Trigonal AgTlSnF6 from first principles

The starting structure is a calculated one from the Alexandria database (agm005071047).

How was it computed?
r2SCAN: meta-GGA DFT (our DFT code), gave the structure
HSE06: hybrid DFT (our DFT code), at the r2SCAN geometry
PBEsol: plane-wave DFT (our DFT code), relaxed for itself

Computing times, on virtual CPUs of a shared AMD EPYC server
Method | k-points | One run
r2SCAN (our DFT code) | 5×5×5 | 37 s on 1 CPU
PBEsol (our DFT code) | 5×5×5 | 28 s on 1 CPU
LAK (VASP) | 5×5×5 | not given
HSE06 (our DFT code) | 3×3×3 | 43 s on 1 CPU
DD-r2SCANH (VASP) | 3×3×3 | not given
One run is the wall time to compute the 9-atom cell from scratch, at fixed geometry with those k-points, plus any analysis of its bands, orbitals and charges, which differs between methods. One run of DD-r2SCANH (VASP) leaves out the run for its permittivity.

Spin-orbit coupling is left out of the properties listed below, though the crystal holds Tl.

Where are the atoms?
data_AgTlSnF6
_symmetry_space_group_name_H-M 'P312'
_symmetry_Int_Tables_number 149
_cell_length_a 6.058
_cell_length_b 6.058
_cell_length_c 5.434
_cell_angle_alpha 90
_cell_angle_beta 90
_cell_angle_gamma 120
loop_
_atom_site_label
_atom_site_fract_x
_atom_site_fract_y
_atom_site_fract_z
F1 0.6572 0.0587 0.2947
Ag1 0.3333 0.6667 0.5
Sn1 0.6667 0.3333 0.5
Tl1 0 0 0

What does the calculation predict?
Property | r2SCAN | HSE06 | PBEsol
Band gap (eV) | 3.24 | 4.64 | 2.51
Formation energy (eV/atom) | −2.245 | n/a | −2.007
Volume per atom (Å³) | 19.19 | n/a | 19.24
Mean static permittivity | n/a | n/a | 8.1
Bulk modulus (GPa) | n/a | n/a | 24
Harmonic-mean electron mass (m_e) | 0.660 | n/a | 0.650

In r2SCAN the gap is nearly direct; the valence edge is mainly Ag d; the conduction edge is mainly Tl p and Ag s. The hybrid DD-r2SCANH in the program VASP disagrees on the band gap, giving 7.13 eV. TASK in the program GPAW has no result, as it didn't converge within the allowed steps.

What is known of its stability?
At 0 K, r2SCAN finds a vibration that is very soft or unstable, though PBEsol finds no imaginary vibration at the zone centre.